Relaxed structures: Zr3RuO

The outermost plane of Zr on both faces of a (110) film of Zr3RuO was replaced by Ti, Sn or Hf. The film has 30 atoms in its cell. They relaxed, at the in-plane lattice that an earlier step gave it.

A (110) film of Zr3RuO, about 9 Å thick (on the ordered crystal's own axes), relaxed in PBEsol:
30
Lattice="8.8476 0 0 0 5.8705 0 0 0 21.5687" pbc="T T F"
Zr 4.792 4.874 6.656
Zr 8.48 4.874 6.656
Ru 2.212 4.026 7.347
Zr 6.636 1.486 7.53
O 4.472 0.866 7.59
O 8.8 0.866 7.59
Zr 2.212 0.61 7.791
Ru 6.636 4.049 8.25
Zr 0.44 2.807 8.801
Zr 3.984 2.807 8.801
Zr 4.889 5.77 9.66
Zr 8.382 5.77 9.66
Ru 2.212 4.615 10.061
Zr 6.636 2.377 10.601
O 0 1.82 10.784
O 4.424 1.82 10.784
Zr 2.212 1.262 10.968
Ru 6.636 4.895 11.508
Zr 0.465 3.739 11.908
Zr 3.958 3.739 11.908
Zr 4.864 0.833 12.768
Zr 8.407 0.833 12.768
Ru 2.212 5.46 13.318
Zr 6.636 3.029 13.777
Zr 2.212 2.153 14.039
O 0.048 2.773 13.978
O 4.376 2.773 13.978
Ru 6.636 5.484 14.222
Zr 0.368 4.636 14.913
Zr 4.056 4.636 14.913

A (110) film of Zr3RuO, about 9 Å thick (on the ordered crystal's own axes), relaxed in r2SCAN:
30
Lattice="8.8476 0 0 0 5.8705 0 0 0 21.5687" pbc="T T F"
Zr 4.813 4.859 6.576
Zr 8.458 4.859 6.576
Ru 2.212 3.977 7.221
Zr 6.636 1.478 7.47
O 4.471 0.834 7.574
O 8.801 0.834 7.574
Zr 2.212 0.553 7.758
Ru 6.636 4.036 8.194
Zr 0.474 2.811 8.767
Zr 3.95 2.811 8.767
Zr 4.927 5.764 9.655
Zr 8.344 5.764 9.655
Ru 2.212 4.591 10.009
Zr 6.636 2.416 10.59
O 0 1.82 10.784
O 4.424 1.82 10.784
Zr 2.212 1.223 10.979
Ru 6.636 4.919 11.56
Zr 0.504 3.746 11.914
Zr 3.92 3.746 11.914
Zr 4.898 0.828 12.802
Zr 8.374 0.828 12.802
Ru 2.212 5.473 13.374
Zr 6.636 3.086 13.81
O 0.047 2.806 13.995
O 4.377 2.806 13.995
Zr 2.212 2.161 14.099
Ru 6.636 5.533 14.348
Zr 0.39 4.651 14.993
Zr 4.034 4.651 14.993

A (110) film of Zr3RuO, about 9 Å thick (on the ordered crystal's own axes), with Ti for the outermost Zr, relaxed in PBEsol:
30
Lattice="8.8476 0 0 0 5.8705 0 0 0 21.2559" pbc="T T F"
Ti 4.832 4.895 6.706
Ti 8.439 4.895 6.706
Ru 2.212 4.08 7.279
O 4.482 0.835 7.417
O 8.789 0.835 7.417
Zr 6.636 1.468 7.372
Zr 2.212 0.609 7.608
Ru 6.636 4.065 8.104
Zr 0.411 2.799 8.623
Zr 4.012 2.799 8.623
Zr 4.871 5.779 9.518
Zr 8.4 5.779 9.518
Ru 2.212 4.628 9.934
Zr 6.636 2.357 10.448
O 0 1.82 10.628
O 4.424 1.82 10.628
Zr 2.212 1.282 10.808
Ru 6.636 4.882 11.322
Zr 0.447 3.731 11.738
Zr 3.977 3.731 11.738
Zr 4.835 0.84 12.633
Zr 8.436 0.84 12.633
Ru 2.212 5.444 13.152
Zr 6.636 3.03 13.648
O 0.059 2.804 13.839
O 4.365 2.804 13.839
Zr 2.212 2.171 13.884
Ru 6.636 5.43 13.977
Ti 0.409 4.615 14.55
Ti 4.015 4.615 14.55

A (110) film of Zr3RuO, about 9 Å thick (on the ordered crystal's own axes), with Ti for the outermost Zr, relaxed in r2SCAN:
30
Lattice="8.8476 0 0 0 5.8705 0 0 0 21.2559" pbc="T T F"
Ti 4.883 4.871 6.629
Ti 8.388 4.871 6.629
Ru 2.212 3.988 7.077
Zr 6.636 1.457 7.314
O 4.488 0.782 7.408
O 8.783 0.782 7.408
Zr 2.212 0.505 7.584
Ru 6.636 4.047 8.06
Zr 0.466 2.803 8.581
Zr 3.958 2.803 8.581
Zr 4.925 5.772 9.527
Zr 8.347 5.772 9.527
Ru 2.212 4.587 9.838
Zr 6.636 2.419 10.437
O 0 1.82 10.628
O 4.424 1.82 10.628
Zr 2.212 1.22 10.819
Ru 6.636 4.923 11.418
Zr 0.501 3.738 11.729
Zr 3.923 3.738 11.729
Zr 4.889 0.837 12.675
Zr 8.382 0.837 12.675
Ru 2.212 5.463 13.196
Zr 6.636 3.134 13.672
O 0.065 2.857 13.848
O 4.359 2.857 13.848
Zr 2.212 2.182 13.942
Ru 6.636 5.522 14.179
Ti 0.46 4.638 14.627
Ti 3.964 4.638 14.627

A (110) film of Zr3RuO, about 9 Å thick (on the ordered crystal's own axes), with Sn for the outermost Zr, relaxed in PBEsol:
30
Lattice="8.8476 0 0 0 5.8705 0 0 0 21.2559" pbc="T T F"
Sn 4.892 4.539 6.313
Sn 8.379 4.539 6.313
Ru 2.212 4.048 7.012
Zr 6.636 1.372 7.326
Zr 2.212 0.502 7.617
O 4.453 1.037 7.646
O 8.819 1.037 7.646
Ru 6.636 3.918 8.329
Zr 0.498 2.864 8.632
Zr 3.926 2.864 8.632
Zr 4.93 5.754 9.448
Zr 8.342 5.754 9.448
Ru 2.212 4.634 9.881
Zr 6.636 2.378 10.448
O 0 1.82 10.628
O 4.424 1.82 10.628
Zr 2.212 1.261 10.808
Ru 6.636 4.876 11.375
Zr 0.506 3.756 11.808
Zr 3.918 3.756 11.808
Zr 4.922 0.775 12.624
Zr 8.35 0.775 12.624
Ru 2.212 5.592 12.926
O 0.029 2.602 13.61
O 4.395 2.602 13.61
Zr 6.636 3.137 13.639
Zr 2.212 2.267 13.93
Ru 6.636 5.462 14.244
Sn 0.468 4.971 14.943
Sn 3.956 4.971 14.943

A (110) film of Zr3RuO, about 9 Å thick (on the ordered crystal's own axes), with Sn for the outermost Zr, relaxed in r2SCAN:
30
Lattice="8.8476 0 0 0 5.8705 0 0 0 21.2559" pbc="T T F"
Sn 4.919 4.508 6.223
Sn 8.353 4.508 6.223
Ru 2.212 4.027 6.901
Zr 6.636 1.376 7.253
Zr 2.212 0.477 7.555
O 4.452 1.035 7.657
O 8.82 1.035 7.657
Ru 6.636 3.905 8.295
Zr 0.522 2.884 8.582
Zr 3.902 2.884 8.582
Zr 4.956 5.755 9.433
Zr 8.315 5.755 9.433
Ru 2.212 4.648 9.842
Zr 6.636 2.395 10.448
O 0 1.82 10.628
O 4.424 1.82 10.628
Zr 2.212 1.244 10.808
Ru 6.636 4.862 11.414
Zr 0.532 3.755 11.823
Zr 3.891 3.755 11.823
Zr 4.945 0.755 12.674
Zr 8.326 0.755 12.674
Ru 2.212 5.605 12.961
O 0.028 2.604 13.599
O 4.396 2.604 13.599
Zr 6.636 3.163 13.7
Zr 2.212 2.263 14.003
Ru 6.636 5.482 14.355
Sn 0.495 5.002 15.033
Sn 3.929 5.002 15.033

A (110) film of Zr3RuO, about 9 Å thick (on the ordered crystal's own axes), with Hf for the outermost Zr, relaxed in PBEsol:
30
Lattice="8.8476 0 0 0 5.8705 0 0 0 21.2559" pbc="T T F"
Hf 4.806 4.865 6.53
Hf 8.466 4.865 6.53
Ru 2.212 4.026 7.17
O 4.479 0.842 7.402
O 8.793 0.842 7.402
Zr 6.636 1.496 7.368
Zr 2.212 0.593 7.626
Ru 6.636 4.038 8.111
Zr 0.446 2.801 8.644
Zr 3.978 2.801 8.644
Zr 4.893 5.776 9.511
Zr 8.379 5.776 9.511
Ru 2.212 4.603 9.9
Zr 6.636 2.38 10.445
O 0 1.82 10.628
O 4.424 1.82 10.628
Zr 2.212 1.259 10.811
Ru 6.636 4.907 11.356
Zr 0.469 3.734 11.745
Zr 3.955 3.734 11.745
Zr 4.87 0.838 12.612
Zr 8.402 0.838 12.612
Ru 2.212 5.472 13.144
Zr 6.636 3.046 13.63
Zr 2.212 2.144 13.888
O 0.055 2.798 13.854
O 4.369 2.798 13.854
Ru 6.636 5.484 14.086
Hf 0.382 4.645 14.726
Hf 4.042 4.645 14.726

A (110) film of Zr3RuO, about 9 Å thick (on the ordered crystal's own axes), with Hf for the outermost Zr, relaxed in r2SCAN:
30
Lattice="8.8476 0 0 0 5.8705 0 0 0 21.2559" pbc="T T F"
Hf 4.828 4.856 6.457
Hf 8.443 4.856 6.457
Ru 2.212 3.986 7.053
Zr 6.636 1.489 7.311
O 4.478 0.809 7.378
O 8.793 0.809 7.378
Zr 2.212 0.544 7.586
Ru 6.636 4.027 8.06
Zr 0.476 2.806 8.614
Zr 3.947 2.806 8.614
Zr 4.925 5.769 9.504
Zr 8.346 5.769 9.504
Ru 2.212 4.577 9.85
Zr 6.636 2.419 10.434
O 0 1.82 10.628
O 4.424 1.82 10.628
Zr 2.212 1.22 10.822
Ru 6.636 4.932 11.406
Zr 0.501 3.741 11.752
Zr 3.923 3.741 11.752
Zr 4.9 0.833 12.642
Zr 8.371 0.833 12.642
Ru 2.212 5.483 13.196
Zr 6.636 3.095 13.67
Zr 2.212 2.15 13.945
O 0.054 2.83 13.878
O 4.369 2.83 13.878
Ru 6.636 5.524 14.203
Hf 0.404 4.653 14.799
Hf 4.02 4.653 14.799
